Relaxed structures: Cu3AlS4

In Cu3AlS4, every Cu atom was replaced by Co, Ni or Ag. Each began in the structure of Cu3AlS4, and the atoms and the lattice relaxed within its symmetry.

Cu3AlS4 (I-42m), relaxed in PBEsol (VASP):
{"group": "I-42m", "cell": {"a": 5.168, "c": 10.512}, "sites": [["Al", "2b", 0, 0, 0.5], ["Cu", "2a", 0, 0, 0], ["Cu", "4d", 0, 0.5, 0.25], ["S", "8i", 0.2478, 0.2478, 0.1259]]}

Co3AlS4 (I-42m), spin-polarized, unstable to distortion according to a learned potential, relaxed in PBEsol (VASP):
{"group": "I-42m", "cell": {"a": 5.011, "c": 10.031}, "sites": [["Al", "2b", 0, 0, 0.5], ["Co", "2a", 0, 0, 0], ["Co", "4d", 0, 0.5, 0.25], ["S", "8i", 0.2376, 0.2376, 0.1321]]}

Ni3AlS4 (I-42m), relaxed in PBEsol (VASP):
{"group": "I-42m", "cell": {"a": 5.052, "c": 10.187}, "sites": [["Al", "2b", 0, 0, 0.5], ["Ni", "2a", 0, 0, 0], ["Ni", "4d", 0, 0.5, 0.25], ["S", "8i", 0.2397, 0.2397, 0.1303]]}

Ag3AlS4 (I-42m), relaxed in PBEsol (VASP):
{"group": "I-42m", "cell": {"a": 5.528, "c": 11.153}, "sites": [["Ag", "2a", 0, 0, 0], ["Ag", "4d", 0, 0.5, 0.25], ["Al", "2b", 0, 0, 0.5], ["S", "8i", 0.2353, 0.2353, 0.6175]]}

Ag3AlS4 (I-42m), held on the lattice of Cu3AlS4, relaxed in r2SCAN (VASP):
{"group": "I-42m", "cell": {"a": 5.204, "c": 10.559}, "sites": [["Ag", "2a", 0, 0, 0], ["Ag", "4d", 0, 0.5, 0.25], ["Al", "2b", 0, 0, 0.5], ["S", "8i", 0.2352, 0.2352, 0.6177]]}

Ag3AlS4 (I-42m), held on the lattice of Cu3AlS4, relaxed in PBEsol (VASP):
{"group": "I-42m", "cell": {"a": 5.167, "c": 10.513}, "sites": [["Ag", "2a", 0, 0, 0], ["Ag", "4d", 0, 0.5, 0.25], ["Al", "2b", 0, 0, 0.5], ["S", "8i", 0.2371, 0.2371, 0.6187]]}
